Relaxed structures: Ta5MoC6

Hydrostatic pressure was applied to Ta5MoC6. The atoms and the lattice relaxed at each pressure.

Ta5MoC6 (C2/m), unstable to distortion according to a learned potential, relaxed in r2SCAN (GPAW):
{"group": "C2/m", "cell": {"a": 16.33, "b": 3.146, "c": 5.447, "beta": 109.38}, "sites": [["C", "4i", 0.0832, 0, 0.919], ["C", "4i", 0.0835, 0.5, 0.4149], ["C", "4i", 0.2499, 0, 0.7502], ["Mo", "2c", 0, 0, 0.5], ["Ta", "2b", 0, 0.5, 0], ["Ta", "4i", 0.1641, 0.5, 0.8289], ["Ta", "4i", 0.1666, 0, 0.3348]]}

Ta5MoC6 (C2/m), unstable to distortion according to a learned potential, relaxed in LDA (SIESTA):
{"group": "C2/m", "cell": {"a": 16.171, "b": 3.114, "c": 5.391, "beta": 109.41}, "sites": [["C", "4i", 0.083, 0, 0.9176], ["C", "4i", 0.0831, 0.5, 0.4155], ["C", "4i", 0.25, 0, 0.7503], ["Mo", "2c", 0, 0, 0.5], ["Ta", "2b", 0, 0.5, 0], ["Ta", "4i", 0.1649, 0.5, 0.8303], ["Ta", "4i", 0.1666, 0, 0.3342]]}

Ta5MoC6 (C2/m), at 5 GPa, relaxed in PBEsol (VASP):
{"group": "C2/m", "cell": {"a": 16.178, "b": 3.117, "c": 5.394, "beta": 109.4}, "sites": [["C", "4i", 0.0828, 0.5, 0.4157], ["C", "4i", 0.0829, 0, 0.9171], ["C", "4i", 0.25, 0.5, 0.2497], ["Mo", "2c", 0, 0, 0.5], ["Ta", "2b", 0, 0.5, 0], ["Ta", "4i", 0.1648, 0.5, 0.8302], ["Ta", "4i", 0.1664, 0, 0.334]]}

Ta5MoC6 (C2/m), at 5 GPa, relaxed in LDA (SIESTA):
{"group": "C2/m", "cell": {"a": 16.098, "b": 3.1, "c": 5.367, "beta": 109.4}, "sites": [["C", "4i", 0.083, 0, 0.9175], ["C", "4i", 0.0831, 0.5, 0.4155], ["C", "4i", 0.25, 0, 0.7504], ["Mo", "2c", 0, 0, 0.5], ["Ta", "2b", 0, 0.5, 0], ["Ta", "4i", 0.1649, 0.5, 0.8305], ["Ta", "4i", 0.1666, 0, 0.3343]]}

Ta5MoC6 (C2/m), at 10 GPa, relaxed in PBEsol (VASP):
{"group": "C2/m", "cell": {"a": 16.106, "b": 3.103, "c": 5.37, "beta": 109.4}, "sites": [["C", "4i", 0.0827, 0.5, 0.4157], ["C", "4i", 0.0829, 0, 0.9169], ["C", "4i", 0.25, 0.5, 0.2497], ["Mo", "2c", 0, 0, 0.5], ["Ta", "2b", 0, 0.5, 0], ["Ta", "4i", 0.1649, 0.5, 0.8303], ["Ta", "4i", 0.1664, 0, 0.3339]]}

Ta5MoC6 (C2/m), at 10 GPa, relaxed in LDA (SIESTA):
{"group": "C2/m", "cell": {"a": 16.031, "b": 3.087, "c": 5.343, "beta": 109.4}, "sites": [["C", "4i", 0.083, 0, 0.9174], ["C", "4i", 0.083, 0.5, 0.4156], ["C", "4i", 0.25, 0, 0.7504], ["Mo", "2c", 0, 0, 0.5], ["Ta", "2b", 0, 0.5, 0], ["Ta", "4i", 0.165, 0.5, 0.8307], ["Ta", "4i", 0.1665, 0, 0.3343]]}

Ta5MoC6 (C2/m), at 20 GPa, relaxed in PBEsol (VASP):
{"group": "C2/m", "cell": {"a": 15.977, "b": 3.078, "c": 5.325, "beta": 109.39}, "sites": [["C", "4i", 0.0826, 0.5, 0.4159], ["C", "4i", 0.0828, 0, 0.9167], ["C", "4i", 0.25, 0.5, 0.2496], ["Mo", "2c", 0, 0, 0.5], ["Ta", "2b", 0, 0.5, 0], ["Ta", "4i", 0.165, 0.5, 0.8306], ["Ta", "4i", 0.1663, 0, 0.334]]}

Ta5MoC6 (C2/m), at 20 GPa, relaxed in r2SCAN (GPAW):
{"group": "C2/m", "cell": {"a": 16.042, "b": 3.09, "c": 5.349, "beta": 109.39}, "sites": [["C", "4i", 0.0831, 0, 0.9183], ["C", "4i", 0.0832, 0.5, 0.4151], ["C", "4i", 0.25, 0, 0.7505], ["Mo", "2c", 0, 0, 0.5], ["Ta", "2b", 0, 0.5, 0], ["Ta", "4i", 0.1645, 0.5, 0.8296], ["Ta", "4i", 0.1665, 0, 0.3344]]}

Ta5MoC6 (C2/m), at 20 GPa, relaxed in LDA (SIESTA):
{"group": "C2/m", "cell": {"a": 15.903, "b": 3.063, "c": 5.301, "beta": 109.41}, "sites": [["C", "4i", 0.0829, 0.5, 0.4156], ["C", "4i", 0.0829, 0, 0.9172], ["C", "4i", 0.25, 0, 0.7504], ["Mo", "2c", 0, 0, 0.5], ["Ta", "2b", 0, 0.5, 0], ["Ta", "4i", 0.1651, 0.5, 0.8307], ["Ta", "4i", 0.1665, 0, 0.334]]}
